Relaxed structures: Tl2ReCl2Br4

Films of Tl2ReCl2Br4 were cut with (001) or (110) faces. Each has the bulk's composition, and bare surfaces. Indices refer to the conventional cell of the ordered crystal (C2/m). The in-plane lattice was held at the bulk's, and all atoms relaxed.

Tl2ReCl2Br4 (C2/m), spin-polarized, not the ground state, relaxed in r2SCAN+rVV10:
{"group": "C2/m", "cell": {"a": 12.043, "b": 7.241, "c": 7.385, "beta": 127.21}, "sites": [["Br", "8j", 0.0234, 0.2446, 0.7831], ["Cl", "4i", 0.243, 0, 0.2812], ["Re", "2a", 0, 0, 0], ["Tl", "4i", 0.2486, 0, 0.7275]]}

The (001) surface of Tl2ReCl2Br4 (C2/m), 11.8 Å film, spin-polarized, not the ground state, relaxed in r2SCAN+rVV10:
18
Lattice="7.0274 -0.0045 0 -3.2928 6.2082 0 0 0 22.2924" pbc="T T F"
Br 3.08 0.295 6.725
Br 4.915 3.344 6.725
Cl 1.473 3.339 6.93
Tl 6.601 0.252 7.145
Re 3.164 2.321 8.186
Cl 4.846 1.308 9.498
Tl -0.305 4.409 9.507
Br 1.427 1.312 9.724
Br 3.243 4.328 9.724
Br -0.812 2.66 12.569
Br 1.004 5.676 12.569
Tl 2.736 2.579 12.785
Cl -2.416 5.68 12.794
Re -0.733 4.667 14.106
Tl 6.15 0.523 15.147
Cl 0.958 3.649 15.363
Br 2.644 0.485 15.567
Br 4.543 3.64 15.567

The (110) surface of Tl2ReCl2Br4 (C2/m), 11.5 Å film, spin-polarized, not the ground state, relaxed in HSE06:
18
Lattice="7.2976 -0.0648 0 -3.3342 6.5127 0 0 0 21.8839" pbc="T T F"
Br 3.122 0.304 6.388
Br 5.35 3.104 6.528
Cl 1.924 3.554 6.631
Tl 6.906 -0.023 6.923
Re 3.424 2.276 7.902
Tl -0.096 4.569 9.134
Cl 4.915 1.003 9.22
Br 1.511 1.457 9.341
Br 3.712 4.235 9.474
Br -0.827 2.696 12.41
Br 1.374 5.474 12.543
Cl -2.03 5.928 12.664
Tl 2.981 2.362 12.75
Re -0.539 4.655 13.981
Tl 6.611 0.376 14.961
Cl 0.961 3.377 15.253
Br 4.833 3.762 15.356
Br 3.097 0.114 15.496

The (110) surface of Tl2ReCl2Br4 (C2/m), 11.5 Å film, spin-polarized, not the ground state, relaxed in PBEsol:
18
Lattice="6.9896 0.0002 0 -3.1371 6.3285 0 0 0 21.8839" pbc="T T F"
Br 3.042 0.277 6.521
Br 5.291 3.047 6.706
Cl 1.893 3.532 6.745
Tl 3.512 6.305 7.088
Re 3.344 2.235 8.029
Tl 0.002 4.482 9.237
Cl 4.782 0.949 9.365
Br 1.416 1.439 9.429
Br 3.625 4.169 9.608
Br -0.801 2.622 12.275
Br 1.408 5.352 12.455
Cl -1.958 5.842 12.518
Tl 2.822 2.309 12.647
Re -0.52 4.555 13.855
Tl 6.302 0.486 14.796
Cl 0.93 3.259 15.139
Br 4.523 3.744 15.178
Br 2.919 0.185 15.363

The (110) surface of Tl2ReCl2Br4 (C2/m), 11.5 Å film, spin-polarized, not the ground state, relaxed in r2SCAN:
18
Lattice="7.1556 -0.0385 0 -3.2467 6.4227 0 0 0 21.8839" pbc="T T F"
Br 3.122 0.284 6.436
Br 5.31 3.129 6.613
Cl 1.868 3.524 6.689
Tl 6.768 -0.025 6.971
Re 3.381 2.258 7.963
Cl 4.88 0.999 9.3
Tl -0.06 4.536 9.251
Br 1.466 1.398 9.391
Br 3.627 4.216 9.559
Br -0.774 2.642 12.325
Br 1.388 5.459 12.493
Tl 2.914 2.321 12.633
Cl -2.027 5.859 12.584
Re -0.527 4.6 13.921
Tl 6.487 0.421 14.913
Cl 0.986 3.333 15.195
Br 4.699 3.69 15.271
Br 2.978 0.151 15.448

The (110) surface of Tl2ReCl2Br4 (C2/m), 11.5 Å film, spin-polarized, not the ground state, relaxed in r2SCAN+rVV10:
18
Lattice="7.0274 -0.0261 0 -3.1779 6.3269 0 0 0 21.8839" pbc="T T F"
Br 3.093 0.259 6.48
Br 5.242 3.121 6.667
Cl 1.807 3.474 6.726
Tl 6.651 -0.021 6.99
Re 3.323 2.229 8.006
Tl -0.062 4.482 9.33
Cl 4.824 0.993 9.354
Br 1.421 1.349 9.427
Br 3.543 4.181 9.605
Br -0.729 2.585 12.279
Br 1.393 5.417 12.457
Cl -2.01 5.773 12.53
Tl 2.876 2.284 12.553
Re -0.51 4.537 13.877
Tl 6.368 0.434 14.894
Cl 1.006 3.292 15.158
Br 4.599 3.619 15.217
Br 2.898 0.18 15.404
